Relaxed structures: Ti3Mo2Co

Films of Ti3Mo2Co were cut with (110) or (101) faces. Each has the bulk's composition, and bare surfaces. Indices refer to the conventional cell of the ordered crystal (P4/mmm). On the cubic axes of the simpler crystal in which Co and Mo aren't told apart, (110) is of the type {110} and (101) is of the type {310}. The in-plane lattice was held at the bulk's, and all atoms relaxed.

The (110) surface of Ti3Mo2Co (P4/mmm), 8.7 Å film, spin-polarized, relaxed in r2SCAN (doubtful):
24
Lattice="9.3253 0 0 0 4.3823 0 0 0 19.5067" pbc="T T F"
Mo 1.564 0 6.503
Mo 7.761 0 6.503
Ti 0 2.191 6.486
Ti 3.194 2.191 6.548
Ti 6.131 2.191 6.548
Co 4.663 0 6.737
Mo 1.583 2.191 8.613
Mo 7.743 2.191 8.613
Ti 0 0 8.659
Ti 3.178 0 8.679
Ti 6.147 0 8.679
Co 4.663 2.191 8.651
Ti 0 2.191 10.848
Ti 3.178 2.191 10.828
Ti 6.147 2.191 10.828
Mo 1.583 0 10.894
Co 4.663 0 10.855
Mo 7.743 0 10.894
Co 4.663 2.191 12.769
Ti 0 0 13.021
Ti 3.194 0 12.959
Ti 6.131 0 12.959
Mo 1.564 2.191 13.004
Mo 7.761 2.191 13.004

The (110) surface of Ti3Mo2Co (P4/mmm), 8.7 Å film, spin-polarized, relaxed in PBEsol:
24
Lattice="9.2093 0 0 0 4.3375 0 0 0 19.5067" pbc="T T F"
Mo 1.563 0 6.517
Mo 7.646 0 6.517
Ti 0 2.169 6.509
Ti 3.163 2.169 6.587
Ti 6.046 2.169 6.587
Co 4.605 0 6.822
Mo 1.57 2.169 8.628
Co 4.605 2.169 8.643
Mo 7.639 2.169 8.628
Ti 0 0 8.656
Ti 3.144 0 8.686
Ti 6.065 0 8.686
Ti 3.144 2.169 10.82
Ti 6.065 2.169 10.82
Mo 1.57 0 10.878
Co 4.605 0 10.863
Mo 7.639 0 10.878
Ti 0 2.169 10.85
Co 4.605 2.169 12.685
Ti 3.163 0 12.919
Ti 6.046 0 12.919
Ti 0 0 12.998
Mo 1.563 2.169 12.99
Mo 7.646 2.169 12.99

The (101) surface of Ti3Mo2Co (P4/mmm), 11.6 Å film, spin-polarized, relaxed in r2SCAN:
24
Lattice="9.8267 0 0 0 3.0988 0 0 0 23.7243" pbc="T T F"
Ti 5.752 0 6.692
Mo 1.568 1.549 6.659
Ti 9.124 0 7.368
Co 3.968 1.549 7.621
Mo 6.892 1.549 8.321
Ti 2.124 0 8.572
Mo 0.086 1.549 9.308
Ti 4.885 0 9.483
Ti 7.88 0 10.323
Co 2.972 1.549 10.486
Ti 1.039 0 11.368
Mo 5.887 1.549 11.398
Mo 8.861 1.549 12.326
Ti 3.881 0 12.357
Co 1.948 1.549 13.239
Ti 6.867 0 13.402
Ti 0.035 0 14.241
Mo 4.835 1.549 14.417
Ti 2.796 0 15.153
Mo 7.855 1.549 15.403
Co 0.952 1.549 16.103
Ti 5.623 0 16.356
Ti 8.995 0 17.032
Mo 3.352 1.549 17.065

The (101) surface of Ti3Mo2Co (P4/mmm), 11.6 Å film, spin-polarized, relaxed in PBEsol:
24
Lattice="9.7066 0 0 0 3.0671 0 0 0 23.7243" pbc="T T F"
Mo 1.43 1.534 6.709
Ti 5.5 0 6.755
Ti 8.978 0 7.388
Co 3.939 1.534 7.707
Mo 6.789 1.534 8.359
Ti 2.087 0 8.586
Mo 0.072 1.534 9.341
Ti 4.799 0 9.518
Ti 7.78 0 10.346
Co 2.905 1.534 10.514
Ti 1.039 0 11.372
Mo 5.806 1.534 11.399
Mo 8.761 1.534 12.325
Ti 3.821 0 12.352
Co 1.955 1.534 13.211
Ti 6.787 0 13.379
Ti 0.062 0 14.207
Mo 4.788 1.534 14.383
Ti 2.774 0 15.138
Mo 7.778 1.534 15.366
Co 0.921 1.534 16.018
Ti 5.589 0 16.336
Ti 9.067 0 16.969
Mo 3.431 1.534 17.016
